Relaxed structures: Sr3AgIn

Films of Sr3AgIn with (001) faces were cut to different thicknesses. Each has the bulk's composition, and bare surfaces. Indices refer to the conventional cell of the ordered crystal (Cmcm). On the tetragonal axes of the simpler crystal in which Ag and In aren't told apart, (001) is of the type {110}. The in-plane lattice was held at the bulk's, and all atoms relaxed.

Sr3AgIn (Cmcm), relaxed in PBEsol:
{"group": "Cmcm", "cell": {"a": 5.65, "b": 21.656, "c": 5.644}, "sites": [["Ag", "4c", 0, 0.3393, 0.25], ["In", "4c", 0, 0.1583, 0.25], ["Sr", "4c", 0, 0.0745, 0.75], ["Sr", "4c", 0, 0.2493, 0.75], ["Sr", "4c", 0, 0.4233, 0.75]]}

Sr3AgIn (Cmcm), relaxed in r2SCAN+D3(BJ)-ATM:
{"group": "Cmcm", "cell": {"a": 5.701, "b": 22.008, "c": 5.694}, "sites": [["Ag", "4c", 0, 0.3391, 0.25], ["In", "4c", 0, 0.1586, 0.25], ["Sr", "4c", 0, 0.0752, 0.75], ["Sr", "4c", 0, 0.2491, 0.75], ["Sr", "4c", 0, 0.4222, 0.75]]}

The (001) surface of Sr3AgIn (Cmcm), 5.6 Å film, relaxed in r2SCAN:
10
Lattice="11.4581 0.0248 0 -1.448 5.5508 0 0 0 15.8219" pbc="T T F"
Sr 9.198 2.4 6.349
Sr 1.452 0.379 6.46
Sr 5.35 1.396 6.476
In 6.704 4.713 6.694
Ag 2.581 3.638 6.959
Ag 7.429 1.938 8.863
In 3.307 0.863 9.128
Sr 4.66 4.18 9.346
Sr 8.558 5.197 9.362
Sr 0.812 3.176 9.473

The (001) surface of Sr3AgIn (Cmcm), 5.6 Å film, relaxed in PBEsol:
10
Lattice="11.1904 -0.0001 0 -1.4261 5.4666 0 0 0 15.8219" pbc="T T F"
Sr 9.007 2.35 6.367
Sr 1.401 0.365 6.459
Sr 5.212 1.36 6.454
In 6.547 4.627 6.741
Ag 2.538 3.581 7.002
Ag 7.226 1.885 8.82
In 3.218 0.839 9.081
Sr 4.553 4.107 9.368
Sr 8.364 5.101 9.362
Sr 0.757 3.117 9.455

The (001) surface of Sr3AgIn (Cmcm), 5.6 Å film, relaxed in r2SCAN+D3(BJ)-ATM:
10
Lattice="11.3669 0.0191 0 -1.4392 5.5169 0 0 0 15.8219" pbc="T T F"
Sr 9.133 2.382 6.337
Sr 1.437 0.375 6.455
Sr 5.302 1.383 6.462
In 6.647 4.68 6.693
Ag 2.555 3.613 6.968
Ag 7.373 1.923 8.854
In 3.28 0.856 9.129
Sr 4.626 4.153 9.36
Sr 8.491 5.161 9.367
Sr 0.795 3.154 9.485

The (001) surface of Sr3AgIn (Cmcm), 8.5 Å film, relaxed in r2SCAN:
15
Lattice="11.4581 0.0248 0 -1.448 5.5508 0 0 0 18.6439" pbc="T T F"
Sr 9.099 2.374 6.443
Sr 1.574 0.411 6.462
Sr 5.384 1.404 6.53
In 6.631 4.694 6.456
Ag 2.678 3.663 6.773
In 3.359 0.876 9.322
Ag 7.368 1.922 9.322
Sr 0.852 3.187 9.322
Sr 4.692 4.188 9.322
Sr 8.421 5.161 9.322
Ag 2.678 3.663 11.871
Sr 5.384 1.404 12.114
Sr 1.574 0.411 12.182
Sr 9.099 2.374 12.201
In 6.631 4.694 12.187

The (001) surface of Sr3AgIn (Cmcm), 8.5 Å film, relaxed in PBEsol:
15
Lattice="11.1904 -0.0001 0 -1.4261 5.4666 0 0 0 18.6439" pbc="T T F"
Sr 1.518 0.396 6.475
Sr 8.911 2.325 6.504
In 6.475 4.608 6.512
Sr 5.245 1.368 6.554
Ag 2.615 3.601 6.842
In 3.247 0.847 9.322
Ag 7.199 1.878 9.322
Sr 0.769 3.12 9.322
Sr 4.582 4.115 9.322
Sr 8.254 5.072 9.322
Ag 2.615 3.601 11.802
Sr 5.245 1.368 12.089
Sr 8.911 2.325 12.14
In 6.475 4.608 12.131
Sr 1.518 0.396 12.169

The (001) surface of Sr3AgIn (Cmcm), 8.5 Å film, relaxed in r2SCAN+D3(BJ)-ATM:
15
Lattice="11.3669 0.0191 0 -1.4392 5.5169 0 0 0 18.6439" pbc="T T F"
Sr 9.038 2.358 6.439
Sr 1.552 0.405 6.459
Sr 5.337 1.392 6.528
In 6.58 4.663 6.463
Ag 2.654 3.639 6.789
In 3.326 0.868 9.322
Ag 7.308 1.907 9.322
Sr 0.826 3.162 9.322
Sr 4.659 4.161 9.322
Sr 8.365 5.128 9.322
Ag 2.654 3.639 11.855
Sr 5.337 1.392 12.116
Sr 1.552 0.405 12.185
Sr 9.038 2.358 12.204
In 6.58 4.663 12.181

The (001) surface of Sr3AgIn (Cmcm), 11.3 Å film, relaxed in r2SCAN:
20
Lattice="11.4581 0.0248 0 -1.448 5.5508 0 0 0 21.4658" pbc="T T F"
Sr 1.529 0.399 6.411
Sr 5.381 1.404 6.437
Sr 9.118 2.379 6.409
In 6.628 4.693 6.523
Ag 2.69 3.666 6.83
In 3.391 0.885 9.142
Ag 7.275 1.898 9.125
Sr 8.404 5.157 9.34
Sr 0.915 3.203 9.373
Sr 4.691 4.188 9.366
Sr 1.606 0.419 12.126
Sr 5.319 1.388 12.1
Sr 9.095 2.373 12.092
Ag 2.735 3.678 12.341
In 6.619 4.691 12.324
Ag 7.321 1.91 14.636
In 3.382 0.882 14.943
Sr 4.629 4.172 15.029
Sr 0.892 3.197 15.057
Sr 8.481 5.177 15.055

The (001) surface of Sr3AgIn (Cmcm), 11.3 Å film, relaxed in PBEsol:
20
Lattice="11.1904 -0.0001 0 -1.4261 5.4666 0 0 0 21.4658" pbc="T T F"
Sr 1.491 0.389 6.433
Sr 5.256 1.371 6.485
Sr 8.93 2.33 6.496
In 6.467 4.606 6.588
Ag 2.641 3.608 6.902
In 3.292 0.859 9.145
Ag 7.112 1.855 9.161
Sr 0.847 3.14 9.391
Sr 4.575 4.113 9.397
Sr 8.228 5.066 9.364
Sr 1.537 0.401 12.102
Sr 5.189 1.354 12.069
Sr 8.917 2.326 12.075
Ag 2.653 3.611 12.305
In 6.472 4.608 12.321
Ag 7.123 1.858 14.564
In 3.298 0.86 14.878
Sr 0.834 3.137 14.97
Sr 4.508 4.095 14.981
Sr 8.274 5.078 15.033

The (001) surface of Sr3AgIn (Cmcm), 11.3 Å film, relaxed in r2SCAN+D3(BJ)-ATM:
20
Lattice="11.3669 0.0191 0 -1.4392 5.5169 0 0 0 21.4658" pbc="T T F"
Sr 1.507 0.393 6.415
Sr 5.336 1.392 6.434
Sr 9.057 2.363 6.422
In 6.58 4.663 6.536
Ag 2.665 3.641 6.851
In 3.363 0.877 9.138
Ag 7.214 1.882 9.133
Sr 8.343 5.123 9.349
Sr 0.896 3.18 9.385
Sr 4.654 4.16 9.377
Sr 1.584 0.413 12.117
Sr 5.273 1.376 12.089
Sr 9.031 2.356 12.081
Ag 2.714 3.654 12.333
In 6.564 4.659 12.327
Ag 7.263 1.895 14.615
In 3.348 0.873 14.93
Sr 0.87 3.173 15.044
Sr 4.591 4.144 15.032
Sr 8.42 5.143 15.051
